Relaxed structures from a DFT study of Mg on Hf's site in HfO2 (Pca21)

They can include metastable forms and reference structures, such as a clean host or a free molecule. Learned potentials proposed many of the starting structures, and made any amorphous part.

A periodic cell (Hf31MgO64, charge -2), relaxed in HSE06:
96
Lattice="10.4923 0 0 5.2462 -10.0601 0 5.2462 0 -10.1175" pbc="T T T"
Hf 15.915 -3.871 -10.104
Hf 10.653 -3.839 -10.112
Hf 13.306 -1.15 -10.115
Mg 10.678 -8.823 -10.025
O 14.506 -9.871 -8.864
O 19.735 -9.867 -8.867
O 11.907 -5.21 -8.85
O 11.874 -0.203 -8.868
O 17.15 -5.229 -8.845
O 9.282 -4.838 -8.847
O 14.529 -4.841 -8.841
O 6.66 -0.218 -8.815
O 16.447 -7.904 -8.304
O 8.568 -7.182 -8.279
O 13.835 -7.206 -8.313
O 5.947 -2.865 -8.3
O 11.202 -2.862 -8.297
O 8.579 -2.181 -8.302
O 13.828 -2.179 -8.3
O 11.223 -7.869 -8.186
Hf 12.906 -8.885 -7.597
Hf 18.217 -8.909 -7.625
Hf 10.33 -6.215 -7.574
Hf 15.576 -6.209 -7.592
Hf 7.696 -3.858 -7.585
Hf 12.952 -3.855 -7.582
Hf 10.308 -1.172 -7.603
Hf 5.081 -1.128 -7.631
O 9.096 -9.861 -6.324
O 14.337 -9.877 -6.338
O 6.454 -5.22 -6.315
O 11.711 -5.218 -6.311
O 9.075 -4.835 -6.306
O 14.332 -4.842 -6.316
O 6.458 -0.192 -6.302
O 11.725 -0.2 -6.349
O 7.182 -7.894 -5.794
O 15.041 -7.2 -5.788
O 7.169 -2.861 -5.773
O 12.42 -2.865 -5.764
O 4.548 -2.167 -5.779
O 9.799 -2.169 -5.786
O 12.44 -7.911 -5.722
O 9.803 -7.183 -5.742
Hf 15.925 -8.895 -5.084
Hf 8.051 -1.174 -5.054
Hf 13.302 -1.17 -5.058
Hf 10.67 -8.881 -5.043
Hf 8.039 -6.212 -5.041
Hf 13.3 -6.209 -5.04
Hf 5.419 -3.853 -5.044
Hf 10.665 -3.85 -5.041
O 9.288 -9.884 -3.797
O 14.541 -9.866 -3.819
O 6.682 -5.198 -3.79
O 11.911 -5.219 -3.788
O 14.54 -4.855 -3.779
O 9.296 -4.847 -3.783
O 6.671 -0.191 -3.784
O 11.9 -0.179 -3.821
O 5.951 -7.876 -3.297
O 8.583 -2.187 -3.275
O 11.186 -7.898 -3.229
O 8.576 -7.207 -3.245
O 13.811 -7.202 -3.246
O 11.196 -2.859 -3.235
O 5.947 -2.849 -3.245
O 3.325 -2.174 -3.247
Hf 7.65 -8.881 -2.482
Hf 12.96 -8.898 -2.512
Hf 5.069 -6.249 -2.464
Hf 10.317 -6.213 -2.518
Hf 12.941 -3.855 -2.513
Hf 7.702 -3.847 -2.518
Hf 5.07 -1.165 -2.517
Hf 10.334 -1.139 -2.49
O 14.256 -9.967 -1.335
O 9.086 -9.851 -1.265
O 6.445 -5.189 -1.259
O 11.709 -5.23 -1.264
O 9.069 -4.854 -1.259
O 3.833 -4.812 -1.254
O 1.261 -0.241 -1.287
O 6.429 -0.18 -1.263
O 7.164 -7.849 -0.764
O 12.403 -7.907 -0.705
O 4.509 -7.194 -0.735
O 9.801 -7.186 -0.705
O 1.923 -2.882 -0.697
O 7.155 -2.844 -0.722
O 4.528 -2.154 -0.715
O 9.788 -2.203 -0.715
Hf 10.649 -8.889 -0.003
Hf 8.014 -6.23 0
Hf 13.332 -6.237 0.001
Hf 2.742 -1.138 -0.007

A periodic cell (Hf31MgO64, charge +1, net moment 1 μB), relaxed in HSE06:
96
Lattice="10.4923 0 0 5.2462 -10.0601 0 5.2462 0 -10.1175" pbc="T T T"
Mg 10.641 -9.201 -10.05
Hf 13.281 -6.093 -10.099
Hf 10.648 -3.843 -10.116
Hf 15.88 -3.815 -10.095
Hf 13.28 -1.144 -10.11
Hf 18.376 -6.137 -10.011
O 14.535 -9.865 -8.862
O 11.877 -0.173 -8.868
O 19.739 -9.887 -8.828
O 11.842 -5.227 -8.83
O 17.095 -5.188 -8.801
O 14.485 -4.853 -8.832
O 9.209 -4.777 -8.841
O 6.659 -0.195 -8.82
O 16.455 -7.828 -8.363
O 8.669 -7.216 -8.391
O 11.264 -7.816 -8.257
O 13.706 -7.225 -8.341
O 5.927 -2.853 -8.283
O 11.182 -2.872 -8.315
O 13.805 -2.184 -8.295
O 8.562 -2.134 -8.279
Hf 12.983 -8.961 -7.553
Hf 18.217 -8.901 -7.628
Hf 10.328 -1.181 -7.589
Hf 5.06 -1.147 -7.589
Hf 15.538 -6.199 -7.542
Hf 10.258 -6.08 -7.541
Hf 7.67 -3.79 -7.549
Hf 12.924 -3.837 -7.546
O 11.734 -0.194 -6.356
O 9.091 -9.85 -6.315
O 14.352 -9.893 -6.329
O 6.416 -5.206 -6.307
O 11.68 -5.203 -6.275
O 14.292 -4.856 -6.298
O 9.045 -4.841 -6.305
O 6.453 -0.174 -6.309
O 7.164 -7.869 -5.87
O 9.78 -7.199 -5.801
O 15.004 -7.216 -5.802
O 12.397 -2.855 -5.764
O 4.529 -2.163 -5.782
O 9.792 -2.179 -5.775
O 12.429 -7.913 -5.722
O 7.154 -2.849 -5.749
Hf 15.929 -8.898 -5.104
Hf 13.296 -1.181 -5.069
Hf 10.668 -8.87 -5.035
Hf 8.023 -6.235 -5.042
Hf 13.272 -6.22 -5.004
Hf 5.393 -3.833 -5.048
Hf 10.66 -3.833 -4.991
Hf 8.049 -1.168 -5.035
O 9.262 -9.879 -3.788
O 14.54 -9.854 -3.816
O 6.663 -5.198 -3.795
O 9.275 -4.854 -3.777
O 14.533 -4.822 -3.768
O 6.651 -0.193 -3.785
O 11.889 -0.198 -3.837
O 11.914 -5.225 -3.739
O 6.043 -7.858 -3.409
O 8.587 -7.228 -3.264
O 8.6 -2.166 -3.263
O 11.209 -7.875 -3.23
O 13.905 -7.212 -3.198
O 11.215 -2.873 -3.191
O 5.954 -2.845 -3.246
O 3.319 -2.182 -3.244
Hf 7.677 -8.956 -2.589
Hf 5.185 -6.196 -2.613
Hf 12.969 -8.899 -2.533
Hf 10.297 -6.207 -2.518
Hf 12.957 -3.87 -2.479
Hf 7.702 -3.817 -2.524
Hf 5.068 -1.17 -2.524
Hf 10.327 -1.135 -2.503
O 14.276 -9.931 -1.309
O 9.063 -9.833 -1.25
O 6.474 -5.147 -1.275
O 1.289 -0.23 -1.304
O 6.424 -0.158 -1.264
O 11.651 -5.222 -1.215
O 3.851 -5.097 -1.223
O 9.079 -4.796 -1.247
O 5.449 -7.469 -0.868
O 6.898 -7.701 -0.848
O 4.497 -2.205 -0.753
O 12.489 -7.861 -0.714
O 9.665 -7.221 -0.722
O 1.948 -2.922 -0.655
O 7.147 -2.828 -0.715
O 9.803 -2.143 -0.696
Hf 10.654 -8.878 -0.008
Hf 2.762 -1.151 0

A periodic cell (Hf31MgO64, charge +2, net moment 2 μB), relaxed in DD-RSH-CAM:
96
Lattice="10.4923 0 0 5.2462 -10.0601 0 5.2462 0 -10.1175" pbc="T T T"
Hf 13.179 -6.132 -10.091
Hf 16.006 -9.03 -10.047
O 14.491 -4.838 -8.86
O 12.155 -0.055 -8.862
O 5.336 -0.002 -8.877
O 14.567 -9.933 -8.801
O 17.138 -5.274 -8.846
O 11.84 -5.186 -8.821
O 9.242 -4.856 -8.84
O 6.749 -0.219 -8.732
O 11.316 -7.789 -8.379
O 8.668 -7.315 -8.355
O 5.951 -2.932 -8.373
O 11.24 -2.774 -8.384
O 8.576 -2.215 -8.367
O 16.395 -7.86 -8.294
O 13.738 -7.181 -8.308
O 13.905 -2.101 -8.291
Hf 15.53 -6.172 -7.567
Hf 7.662 -3.87 -7.619
Hf 12.929 -3.797 -7.575
Hf 13.034 -8.849 -7.455
Hf 10.263 -6.113 -7.538
Hf 10.274 -1.24 -7.504
Hf 18.102 -8.768 -7.428
Hf 5.22 -1.409 -7.308
O 9.032 -9.942 -6.459
O 6.43 -5.197 -6.303
O 11.666 -5.152 -6.315
O 9.03 -4.844 -6.318
O 14.295 -4.822 -6.316
O 6.434 -0.094 -6.251
O 11.61 -0.132 -6.305
O 14.284 -9.9 -6.233
O 6.963 -2.695 -5.96
O 12.356 -7.822 -5.794
O 9.721 -7.224 -5.837
O 14.966 -7.223 -5.825
O 12.321 -2.778 -5.844
O 9.671 -2.22 -5.81
O 7.086 -7.847 -5.71
O 4.429 -2.23 -5.645
Hf 13.215 -1.133 -5.056
Hf 15.837 -8.872 -4.973
Hf 10.643 -8.832 -5.013
Hf 8.021 -6.182 -5.01
Hf 13.269 -6.185 -5.039
Hf 5.393 -3.904 -4.993
Hf 10.648 -3.816 -5.024
Hf 7.989 -1.186 -4.979
O 9.254 -9.873 -3.844
O 6.666 -5.192 -3.778
O 11.886 -5.19 -3.794
O 14.501 -4.853 -3.772
O 9.279 -4.842 -3.808
O 11.872 -0.16 -3.797
O 14.511 -9.896 -3.714
O 6.643 -0.158 -3.746
O 11.22 -7.868 -3.265
O 8.632 -7.218 -3.285
O 13.819 -7.24 -3.302
O 5.978 -2.837 -3.281
O 11.197 -2.828 -3.266
O 8.575 -2.213 -3.283
O 5.959 -7.873 -3.227
O 3.299 -2.143 -3.228
Hf 10.348 -6.172 -2.606
Hf 5.068 -1.163 -2.562
Hf 7.706 -8.892 -2.525
Hf 12.971 -8.904 -2.458
Hf 5.03 -6.237 -2.481
Hf 7.701 -3.862 -2.509
Hf 12.935 -3.824 -2.51
Hf 10.342 -1.152 -2.437
O 9.159 -9.837 -1.264
O 11.669 -5.258 -1.266
O 9.062 -4.931 -1.282
O 1.308 -0.211 -1.26
O 14.277 -9.95 -1.167
O 6.402 -5.191 -1.248
O 3.791 -4.828 -1.245
O 6.467 -0.27 -1.236
O 7.306 -7.803 -0.815
O 4.462 -7.208 -0.801
O 9.739 -2.283 -0.784
O 4.515 -2.182 -0.779
O 12.305 -7.872 -0.739
O 9.758 -7.276 -0.697
O 1.891 -2.874 -0.727
O 7.136 -2.902 -0.727
Mg 5.512 -8.749 -0.259
Hf 2.823 -1.194 -0.071
Hf 13.305 -6.257 -0.006
Hf 5.352 -3.853 -0.005
Hf 10.657 -3.904 -0.016
Hf 8.045 -1.298 -0.017

A periodic cell (Hf31MgO64), relaxed in DD-RSH-CAM:
96
Lattice="10.4923 0 0 5.2462 -10.0601 0 5.2462 0 -10.1175" pbc="T T T"
Hf 15.886 -8.878 -10.109
Hf 13.295 -6.098 -10.066
Hf 10.645 -3.846 -10.089
Hf 15.88 -3.807 -10.081
Hf 7.997 -1.149 -10.113
Hf 13.277 -1.145 -10.101
Hf 18.377 -6.139 -10.001
Mg 10.673 -9.122 -9.911
O 14.524 -9.874 -8.873
O 11.874 -0.167 -8.865
O 19.727 -9.919 -8.832
O 11.886 -5.197 -8.831
O 17.111 -5.174 -8.798
O 9.251 -4.835 -8.841
O 14.512 -4.846 -8.831
O 6.667 -0.227 -8.807
O 16.478 -7.831 -8.373
O 8.619 -7.221 -8.391
O 13.828 -7.212 -8.347
O 5.946 -2.85 -8.286
O 11.196 -2.848 -8.321
O 8.583 -2.173 -8.312
O 13.819 -2.203 -8.307
O 11.224 -7.891 -8.171
Hf 12.901 -8.874 -7.572
Hf 18.219 -8.904 -7.624
Hf 10.324 -6.233 -7.563
Hf 5.067 -1.151 -7.585
Hf 10.304 -1.168 -7.589
Hf 15.546 -6.213 -7.546
Hf 7.702 -3.815 -7.534
Hf 12.924 -3.84 -7.541
O 11.715 -0.191 -6.352
O 9.077 -9.871 -6.31
O 14.329 -9.887 -6.339
O 6.425 -5.196 -6.3
O 11.679 -5.216 -6.283
O 9.05 -4.861 -6.296
O 14.296 -4.859 -6.3
O 6.447 -0.179 -6.295
O 7.153 -7.868 -5.874
O 9.768 -7.207 -5.768
O 15.009 -7.211 -5.796
O 12.384 -2.856 -5.77
O 7.15 -2.837 -5.764
O 4.517 -2.177 -5.787
O 9.773 -2.191 -5.796
O 12.429 -7.902 -5.705
Hf 15.913 -8.896 -5.105
Hf 5.401 -3.832 -5.05
Hf 13.287 -1.188 -5.064
Hf 10.664 -8.879 -5.039
Hf 8.025 -6.234 -5.045
Hf 13.28 -6.21 -5.003
Hf 10.648 -3.85 -5.013
Hf 8.046 -1.154 -5.044
O 9.264 -9.888 -3.788
O 14.545 -9.865 -3.818
O 6.669 -5.191 -3.786
O 9.281 -4.861 -3.771
O 14.542 -4.83 -3.773
O 6.654 -0.184 -3.78
O 11.893 -0.188 -3.832
O 11.918 -5.215 -3.746
O 6.037 -7.853 -3.41
O 8.583 -7.231 -3.261
O 5.957 -2.836 -3.261
O 3.321 -2.19 -3.255
O 8.601 -2.175 -3.275
O 11.206 -7.872 -3.237
O 13.907 -7.217 -3.201
O 11.212 -2.862 -3.211
Hf 7.665 -8.951 -2.578
Hf 5.187 -6.192 -2.604
Hf 12.961 -8.894 -2.525
Hf 10.293 -6.215 -2.513
Hf 12.944 -3.866 -2.483
Hf 7.698 -3.809 -2.509
Hf 5.065 -1.175 -2.515
Hf 10.32 -1.133 -2.485
O 14.242 -9.952 -1.318
O 9.047 -9.851 -1.257
O 6.453 -5.133 -1.27
O 1.264 -0.202 -1.287
O 6.399 -0.141 -1.259
O 11.638 -5.209 -1.213
O 3.829 -5.104 -1.233
O 9.064 -4.813 -1.239
O 5.483 -7.474 -0.857
O 6.913 -7.688 -0.847
O 4.488 -2.222 -0.766
O 12.479 -7.851 -0.728
O 9.671 -7.231 -0.74
O 1.933 -2.906 -0.678
O 7.137 -2.814 -0.73
O 9.787 -2.16 -0.711

A periodic cell (Hf31MgO64, charge -1, net moment 1 μB), relaxed in DD-RSH-CAM:
96
Lattice="10.4923 0 0 5.2462 -10.0601 0 5.2462 0 -10.1175" pbc="T T T"
Hf 15.901 -8.892 -10.107
Hf 13.266 -6.238 -10.096
Hf 18.476 -6.172 -10.061
Hf 10.655 -3.839 -10.099
Hf 15.886 -3.848 -10.086
Hf 13.303 -1.15 -10.112
Mg 10.771 -8.941 -9.954
O 14.533 -9.882 -8.867
O 19.754 -9.888 -8.867
O 9.291 -4.857 -8.857
O 11.893 -0.185 -8.866
O 11.916 -5.205 -8.844
O 17.151 -5.202 -8.828
O 14.54 -4.86 -8.832
O 6.68 -0.213 -8.806
O 16.47 -7.873 -8.333
O 8.578 -7.179 -8.295
O 13.848 -7.22 -8.313
O 5.956 -2.853 -8.301
O 11.21 -2.853 -8.315
O 8.595 -2.188 -8.313
O 13.84 -2.196 -8.323
O 11.231 -7.86 -8.202
Hf 12.915 -8.882 -7.578
Hf 18.227 -8.899 -7.622
Hf 10.332 -6.22 -7.556
Hf 15.569 -6.215 -7.564
Hf 12.953 -3.851 -7.573
Hf 7.703 -3.835 -7.562
Hf 10.319 -1.172 -7.592
Hf 5.078 -1.133 -7.615
O 9.086 -9.866 -6.323
O 14.338 -9.882 -6.339
O 6.443 -5.198 -6.31
O 11.7 -5.209 -6.297
O 14.313 -4.854 -6.313
O 9.066 -4.845 -6.306
O 6.452 -0.179 -6.302
O 11.72 -0.186 -6.344
O 7.164 -7.877 -5.817
O 15.027 -7.201 -5.774
O 7.157 -2.844 -5.782
O 12.402 -2.85 -5.778
O 4.527 -2.167 -5.793
O 9.785 -2.179 -5.796
O 12.431 -7.901 -5.721
O 9.788 -7.196 -5.75
Hf 15.927 -8.893 -5.076
Hf 5.41 -3.827 -5.062
Hf 8.051 -1.165 -5.053
Hf 10.661 -8.888 -5.037
Hf 8.039 -6.22 -5.041
Hf 13.28 -6.204 -5.032
Hf 10.661 -3.843 -5.027
Hf 13.29 -1.165 -5.05
O 9.289 -9.896 -3.794
O 14.536 -9.869 -3.823
O 6.667 -5.198 -3.785
O 11.917 -5.208 -3.768
O 9.29 -4.855 -3.781
O 14.542 -4.843 -3.798
O 6.663 -0.192 -3.788
O 11.899 -0.161 -3.811
O 5.964 -7.856 -3.309
O 8.578 -7.216 -3.25
O 5.951 -2.85 -3.259
O 3.326 -2.185 -3.258
O 8.589 -2.195 -3.287
O 11.2 -7.885 -3.239
O 13.845 -7.199 -3.213
O 11.204 -2.85 -3.237
Hf 5.104 -6.178 -2.588
Hf 7.646 -8.88 -2.465
Hf 12.952 -8.908 -2.532
Hf 10.306 -6.215 -2.512
Hf 7.702 -3.833 -2.51
Hf 12.933 -3.845 -2.492
Hf 5.066 -1.171 -2.517
Hf 10.33 -1.134 -2.489
O 14.241 -9.974 -1.348
O 9.08 -9.867 -1.261
O 3.812 -4.917 -1.26
O 9.036 -4.87 -1.252
O 1.258 -0.246 -1.277
O 6.418 -0.155 -1.265
O 6.395 -5.217 -1.248
O 11.667 -5.211 -1.239
O 12.481 -7.877 -0.72
O 7.142 -7.845 -0.749
O 4.547 -7.321 -0.732
O 9.8 -7.208 -0.716
O 1.921 -2.89 -0.69
O 7.143 -2.843 -0.737
O 4.509 -2.192 -0.744
O 9.775 -2.204 -0.734
Hf 2.753 -1.149 -0.001

A periodic cell (Hf31MgO64, charge -2), relaxed in DD-RSH-CAM:
96
Lattice="10.4923 0 0 5.2462 -10.0601 0 5.2462 0 -10.1175" pbc="T T T"
Hf 15.891 -8.887 -10.112
Hf 13.261 -6.228 -10.109
Hf 18.574 -6.241 -10.107
Hf 15.913 -3.869 -10.097
Hf 10.65 -3.836 -10.105
Hf 13.302 -1.154 -10.11
Mg 10.682 -8.813 -10.009
O 14.513 -9.882 -8.863
O 19.74 -9.877 -8.866
O 11.882 -0.191 -8.866
O 11.916 -5.197 -8.848
O 17.157 -5.217 -8.842
O 14.539 -4.851 -8.837
O 9.293 -4.85 -8.845
O 6.665 -0.207 -8.81
O 16.455 -7.894 -8.314
O 8.577 -7.189 -8.284
O 13.844 -7.214 -8.323
O 5.958 -2.856 -8.311
O 11.211 -2.853 -8.306
O 8.587 -2.19 -8.312
O 13.838 -2.185 -8.311
O 11.234 -7.859 -8.198
Hf 12.911 -8.882 -7.588
Hf 18.218 -8.906 -7.618
Hf 10.333 -6.217 -7.566
Hf 15.579 -6.211 -7.584
Hf 7.699 -3.857 -7.578
Hf 12.957 -3.852 -7.575
Hf 10.31 -1.172 -7.597
Hf 5.084 -1.129 -7.624
O 9.088 -9.871 -6.324
O 14.331 -9.889 -6.335
O 6.445 -5.208 -6.314
O 11.704 -5.205 -6.31
O 14.324 -4.853 -6.314
O 9.067 -4.846 -6.304
O 6.451 -0.179 -6.302
O 11.717 -0.189 -6.346
O 7.173 -7.886 -5.802
O 9.796 -7.193 -5.75
O 15.034 -7.209 -5.795
O 7.161 -2.852 -5.783
O 12.411 -2.856 -5.773
O 4.539 -2.175 -5.788
O 9.79 -2.179 -5.795
O 12.429 -7.9 -5.73
Hf 15.924 -8.894 -5.076
Hf 13.301 -1.171 -5.052
Hf 10.669 -8.882 -5.036
Hf 8.037 -6.215 -5.036
Hf 13.3 -6.21 -5.034
Hf 5.416 -3.85 -5.038
Hf 10.663 -3.848 -5.034
Hf 8.049 -1.174 -5.048
O 9.298 -9.898 -3.796
O 14.55 -9.878 -3.818
O 6.694 -5.185 -3.79
O 11.92 -5.208 -3.787
O 9.305 -4.859 -3.782
O 14.549 -4.867 -3.776
O 6.678 -0.181 -3.782
O 11.909 -0.168 -3.818
O 5.96 -7.867 -3.303
O 8.585 -7.215 -3.253
O 13.821 -7.212 -3.252
O 5.956 -2.841 -3.255
O 3.333 -2.184 -3.257
O 8.592 -2.197 -3.286
O 11.195 -7.889 -3.239
O 11.206 -2.851 -3.244
Hf 7.65 -8.879 -2.474
Hf 12.959 -8.899 -2.506
Hf 5.07 -6.254 -2.455
Hf 10.32 -6.215 -2.512
Hf 12.945 -3.854 -2.506
Hf 7.704 -3.844 -2.511
Hf 5.072 -1.169 -2.511
Hf 10.335 -1.142 -2.482
O 14.24 -9.986 -1.341
O 9.077 -9.862 -1.263
O 6.436 -5.179 -1.257
O 11.699 -5.218 -1.263
O 9.06 -4.864 -1.259
O 1.254 -0.231 -1.284
O 6.416 -0.168 -1.262
O 3.825 -4.828 -1.25
O 7.156 -7.836 -0.77
O 12.393 -7.899 -0.715
O 4.498 -7.204 -0.738
O 9.79 -7.196 -0.715
O 1.913 -2.873 -0.707
O 7.144 -2.836 -0.732
O 4.518 -2.164 -0.726
O 9.779 -2.212 -0.724
Hf 2.737 -1.139 0

A periodic cell (Hf31MgO64, charge +1, net moment 1 μB), relaxed in DD-RSH-CAM:
96
Lattice="10.4923 0 0 5.2462 -10.0601 0 5.2462 0 -10.1175" pbc="T T T"
Mg 10.64 -9.216 -10.059
Hf 15.896 -8.876 -10.115
Hf 13.287 -6.097 -10.086
Hf 10.647 -3.845 -10.105
Hf 15.879 -3.809 -10.088
Hf 8.006 -1.152 -10.107
Hf 13.278 -1.149 -10.099
Hf 18.367 -6.137 -9.998
O 14.546 -9.875 -8.852
O 11.887 -0.16 -8.863
O 19.749 -9.894 -8.827
O 11.842 -5.236 -8.822
O 17.093 -5.173 -8.796
O 14.49 -4.856 -8.832
O 9.207 -4.776 -8.832
O 6.67 -0.176 -8.815
O 16.468 -7.816 -8.376
O 8.665 -7.212 -8.391
O 13.724 -7.239 -8.35
O 11.246 -7.818 -8.264
O 11.192 -2.865 -8.326
O 5.934 -2.831 -8.299
O 13.814 -2.195 -8.304
O 8.569 -2.142 -8.287
Hf 18.221 -8.893 -7.62
Hf 10.33 -1.19 -7.583
Hf 5.059 -1.141 -7.579
Hf 12.996 -8.959 -7.543
Hf 15.533 -6.206 -7.539
Hf 10.241 -6.066 -7.528
Hf 7.66 -3.782 -7.543
Hf 12.921 -3.839 -7.541
O 11.72 -0.181 -6.354
O 9.078 -9.861 -6.308
O 14.344 -9.908 -6.323
O 6.4 -5.192 -6.304
O 11.658 -5.184 -6.271
O 14.277 -4.868 -6.297
O 9.022 -4.846 -6.297
O 6.448 -0.16 -6.311
O 7.15 -7.858 -5.881
O 9.769 -7.205 -5.817
O 14.995 -7.232 -5.815
O 7.139 -2.834 -5.76
O 12.387 -2.842 -5.778
O 4.518 -2.177 -5.793
O 9.78 -2.189 -5.785
O 12.419 -7.897 -5.747
Hf 15.928 -8.895 -5.093
Hf 13.295 -1.181 -5.064
Hf 10.667 -8.866 -5.037
Hf 8.017 -6.242 -5.033
Hf 13.273 -6.224 -5.003
Hf 5.391 -3.833 -5.04
Hf 10.659 -3.823 -4.979
Hf 8.045 -1.174 -5.026
O 9.275 -9.887 -3.783
O 14.548 -9.868 -3.813
O 6.672 -5.192 -3.786
O 9.286 -4.865 -3.774
O 14.544 -4.838 -3.768
O 6.658 -0.181 -3.786
O 11.903 -0.186 -3.832
O 11.928 -5.212 -3.74
O 6.06 -7.847 -3.418
O 11.224 -7.86 -3.25
O 8.606 -7.24 -3.277
O 5.963 -2.836 -3.257
O 3.333 -2.194 -3.259
O 8.61 -2.181 -3.274
O 13.917 -7.225 -3.211
O 11.231 -2.862 -3.201
Hf 7.686 -8.953 -2.578
Hf 5.191 -6.199 -2.602
Hf 12.967 -8.898 -2.527
Hf 10.304 -6.21 -2.513
Hf 12.964 -3.869 -2.473
Hf 7.701 -3.815 -2.514
Hf 5.072 -1.174 -2.513
Hf 10.328 -1.141 -2.497
O 14.266 -9.942 -1.308
O 6.468 -5.139 -1.268
O 1.282 -0.224 -1.302
O 6.415 -0.144 -1.26
O 9.059 -9.851 -1.246
O 11.646 -5.21 -1.212
O 3.841 -5.112 -1.218
O 9.073 -4.808 -1.243
O 6.914 -7.697 -0.854
O 5.476 -7.49 -0.873
O 4.486 -2.222 -0.764
O 12.48 -7.849 -0.727
O 9.664 -7.225 -0.736
O 1.94 -2.909 -0.667
O 7.138 -2.82 -0.725
O 9.79 -2.154 -0.71

A periodic cell (Hf31MgO64, charge +1, atomic moments summing to 0.8 μB), relaxed in r2SCAN:
96
Lattice="10.4923 0 0 5.2462 -10.0601 0 5.2462 0 -10.1175" pbc="T T T"
Mg 10.635 -9.202 -10.053
Hf 13.282 -6.082 -10.099
Hf 10.65 -3.841 -10.109
Hf 15.883 -3.813 -10.089
Hf 13.278 -1.148 -10.105
Hf 18.376 -6.133 -10.008
O 14.535 -9.86 -8.864
O 11.879 -0.169 -8.871
O 19.737 -9.893 -8.819
O 11.856 -5.218 -8.833
O 17.101 -5.185 -8.797
O 14.493 -4.851 -8.83
O 9.221 -4.784 -8.842
O 6.658 -0.209 -8.821
O 16.449 -7.818 -8.366
O 8.656 -7.225 -8.386
O 13.725 -7.238 -8.346
O 11.181 -2.858 -8.317
O 5.931 -2.845 -8.283
O 13.802 -2.191 -8.296
O 8.56 -2.142 -8.283
O 11.278 -7.803 -8.23
Hf 12.95 -8.963 -7.557
Hf 18.212 -8.908 -7.622
Hf 10.313 -1.178 -7.591
Hf 5.052 -1.15 -7.584
Hf 15.539 -6.189 -7.533
Hf 10.273 -6.103 -7.546
Hf 7.676 -3.796 -7.546
Hf 12.917 -3.835 -7.543
O 11.715 -0.192 -6.359
O 9.076 -9.857 -6.31
O 14.331 -9.894 -6.329
O 6.404 -5.199 -6.305
O 11.669 -5.201 -6.275
O 9.033 -4.856 -6.306
O 14.279 -4.857 -6.296
O 6.437 -0.177 -6.307
O 7.162 -7.863 -5.876
O 9.782 -7.21 -5.794
O 15.006 -7.22 -5.808
O 7.155 -2.84 -5.753
O 12.394 -2.848 -5.767
O 4.526 -2.174 -5.781
O 9.79 -2.184 -5.777
O 12.429 -7.908 -5.718
Hf 15.925 -8.895 -5.106
Hf 13.296 -1.182 -5.069
Hf 10.67 -8.871 -5.033
Hf 8.03 -6.239 -5.043
Hf 13.279 -6.223 -5.002
Hf 5.399 -3.832 -5.043
Hf 10.661 -3.834 -4.993
Hf 8.051 -1.167 -5.033
O 9.272 -9.882 -3.786
O 14.551 -9.856 -3.814
O 6.679 -5.197 -3.794
O 9.289 -4.857 -3.775
O 14.545 -4.822 -3.768
O 6.663 -0.191 -3.784
O 11.896 -0.199 -3.841
O 11.929 -5.222 -3.74
O 6.049 -7.853 -3.418
O 8.596 -7.234 -3.268
O 8.604 -2.173 -3.265
O 11.216 -7.866 -3.232
O 13.912 -7.221 -3.2
O 11.219 -2.867 -3.196
O 5.958 -2.836 -3.249
O 3.323 -2.188 -3.248
Hf 7.678 -8.957 -2.593
Hf 5.193 -6.196 -2.614
Hf 12.969 -8.898 -2.53
Hf 10.299 -6.208 -2.514
Hf 12.957 -3.869 -2.478
Hf 7.7 -3.814 -2.523
Hf 5.07 -1.17 -2.521
Hf 10.325 -1.139 -2.503
O 14.272 -9.929 -1.303
O 9.053 -9.835 -1.253
O 6.467 -5.135 -1.278
O 1.279 -0.227 -1.307
O 6.414 -0.154 -1.263
O 11.644 -5.221 -1.213
O 3.843 -5.103 -1.226
O 9.073 -4.793 -1.247
O 6.92 -7.688 -0.861
O 5.455 -7.468 -0.878
O 4.495 -2.212 -0.757
O 12.485 -7.853 -0.717
O 9.66 -7.222 -0.719
O 1.946 -2.914 -0.66
O 7.146 -2.82 -0.718
O 9.801 -2.148 -0.697
Hf 10.648 -8.88 -0.007
Hf 2.762 -1.15 0.001
